Relaxed structures: BaTiO3

A uniaxial stress strained BaTiO3 along [0001]. Positive strain is tensile. The atoms and the rest of the lattice relaxed, so that the only stress is the imposed one.

BaTiO3 (R3m), +1.5% uniaxial strain along [0001], relaxed in PBEsol (GPAW):
{"group": "R3m", "cell": {"a": 5.64, "c": 7.045}, "sites": [["Ba", "3a", 0, 0, 0.0012], ["O", "9b", 0.1689, 0.3377, 0.319], ["Ti", "3a", 0, 0, 0.513]]}

BaTiO3 (R3m), +3% uniaxial strain along [0001], relaxed in PBEsol (GPAW):
{"group": "R3m", "cell": {"a": 5.633, "c": 7.149}, "sites": [["Ba", "3a", 0, 0, 0.0029], ["O", "9b", 0.169, 0.338, 0.3176], ["Ti", "3a", 0, 0, 0.5154]]}

BaTiO3 (R3m), +3% uniaxial strain along [0001], other dimensions held, relaxed in PBEsol (GPAW):
{"group": "R3m", "cell": {"a": 5.65, "c": 7.149}, "sites": [["Ba", "3a", 0, 0, 0.0032], ["O", "9b", 0.1692, 0.3385, 0.3173], ["Ti", "3a", 0, 0, 0.516]]}
